Cubic LiWF6 from first principles

The starting structure is a calculated one from the Alexandria database (agm003764208).

r2SCAN: meta-GGA DFT (our DFT code), gave the structure
RPA@r2SCAN: random-phase approximation (VASP), at the r2SCAN geometry
PET-MAD-S 1.6: machine-learned potential, relaxed for itself

Computing times, on virtual CPUs of a shared AMD EPYC server
Method | k-points | One run
r2SCAN (our DFT code) | 8×8×8 | 27 s on 1 CPU
r2SCAN (VASP) | 8×8×8 | not given
SCAN (VASP) | 8×8×8 | not given
r2SCAN-L (VASP) | 8×8×8 | not given
RPA@r2SCAN (VASP) | n/a | not given
PET-MAD-S 1.6 | n/a | under 1 s on 1 CPU
One run is the wall time to compute the 8-atom cell from scratch, at fixed geometry with those k-points, plus any analysis of its bands, orbitals and charges, which differs between methods. The RPA's time for a cell covers about twenty starts of its program, on the primitive cell and several k-meshes, which count as one run.

The RPA's numerical error is about 5 meV per atom in a crystal with a clear gap and 15 in one without, or at times three times that, so it doesn't resolve smaller differences. The density of states is a broadened average over interpolated bands, and can be 20% or more from the value at the Fermi level itself.

data_LiWF6
_symmetry_space_group_name_H-M 'Fm-3m'
_symmetry_Int_Tables_number 225
_cell_length_a 7.784
_cell_length_b 7.784
_cell_length_c 7.784
_cell_angle_alpha 90
_cell_angle_beta 90
_cell_angle_gamma 90
loop_
_atom_site_label
_atom_site_fract_x
_atom_site_fract_y
_atom_site_fract_z
Li1 0 0 0
F1 0 0 0.2567
W1 0 0 0.5

Property | Method and value
Formation energy (eV/atom) | r2SCAN gives −2.862, RPA@r2SCAN gives −2.725, PET-MAD-S 1.6 gives −2.901
Volume per atom (Å³) | r2SCAN gives 14.74, PET-MAD-S 1.6 gives 14.68
Bulk modulus (GPa) | PET-MAD-S 1.6 gives 33
Density of states at E_F (states/eV per atom) | r2SCAN gives 1.62

It has no band gap in r2SCAN, and the states at the Fermi level are mainly W d and F p. The hybrid HSE06 in our DFT code has no result, as its electronic state failed the program's own checks. The hybrid HSE06 in the program VASP has no result, as it failed a test of convergence.

A sample of this composition has been made, with a cell that fits R-3 (quoted by Mazej et al., 2007).

At 0 K, r2SCAN finds a vibration that is very soft or unstable, though PBEsol in the program Quantum ESPRESSO finds no imaginary vibration at the zone centre.